Relaxed structures: TcN

Hydrostatic pressure was applied to TcN. The atoms and the lattice relaxed at each pressure.

TcN (Pm-3m), relaxed in PBEsol (Quantum ESPRESSO):
{"group": "Pm-3m", "cell": {"a": 3.998}, "sites": [["N", "3d", 0, 0, 0.5], ["Tc", "3c", 0, 0.5, 0.5]]}

TcN (Pm-3m), relaxed in LAK (VASP):
{"group": "Pm-3m", "cell": {"a": 4.063}, "sites": [["N", "3d", 0, 0, 0.5], ["Tc", "3c", 0, 0.5, 0.5]]}

TcN (Pm-3m), at 1.5 GPa, relaxed in PBE (VASP):
{"group": "Pm-3m", "cell": {"a": 4.025}, "sites": [["N", "3d", 0, 0, 0.5], ["Tc", "3c", 0, 0.5, 0.5]]}

TcN (Pm-3m), at 1.5 GPa, relaxed in PBEsol (Quantum ESPRESSO):
{"group": "Pm-3m", "cell": {"a": 3.992}, "sites": [["N", "3d", 0, 0, 0.5], ["Tc", "3c", 0, 0.5, 0.5]]}

TcN (Pm-3m), at 1.5 GPa, relaxed in LAK (VASP):
{"group": "Pm-3m", "cell": {"a": 4.057}, "sites": [["N", "3d", 0, 0, 0.5], ["Tc", "3c", 0, 0.5, 0.5]]}

TcN (Pm-3m), at 3 GPa, relaxed in PBE (VASP):
{"group": "Pm-3m", "cell": {"a": 4.019}, "sites": [["N", "3d", 0, 0, 0.5], ["Tc", "3c", 0, 0.5, 0.5]]}

TcN (Pm-3m), at 3 GPa, relaxed in PBEsol (Quantum ESPRESSO):
{"group": "Pm-3m", "cell": {"a": 3.987}, "sites": [["N", "3d", 0, 0, 0.5], ["Tc", "3c", 0, 0.5, 0.5]]}

TcN (Pm-3m), at 3 GPa, relaxed in LAK (VASP):
{"group": "Pm-3m", "cell": {"a": 4.051}, "sites": [["N", "3d", 0, 0, 0.5], ["Tc", "3c", 0, 0.5, 0.5]]}

TcN (Pm-3m), at 6 GPa, relaxed in PBE (VASP):
{"group": "Pm-3m", "cell": {"a": 4.008}, "sites": [["N", "3d", 0, 0, 0.5], ["Tc", "3c", 0, 0.5, 0.5]]}

TcN (Pm-3m), at 6 GPa, relaxed in PBEsol (Quantum ESPRESSO):
{"group": "Pm-3m", "cell": {"a": 3.976}, "sites": [["N", "3d", 0, 0, 0.5], ["Tc", "3c", 0, 0.5, 0.5]]}

TcN (Pm-3m), at 6 GPa, relaxed in LAK (VASP):
{"group": "Pm-3m", "cell": {"a": 4.039}, "sites": [["N", "3d", 0, 0, 0.5], ["Tc", "3c", 0, 0.5, 0.5]]}
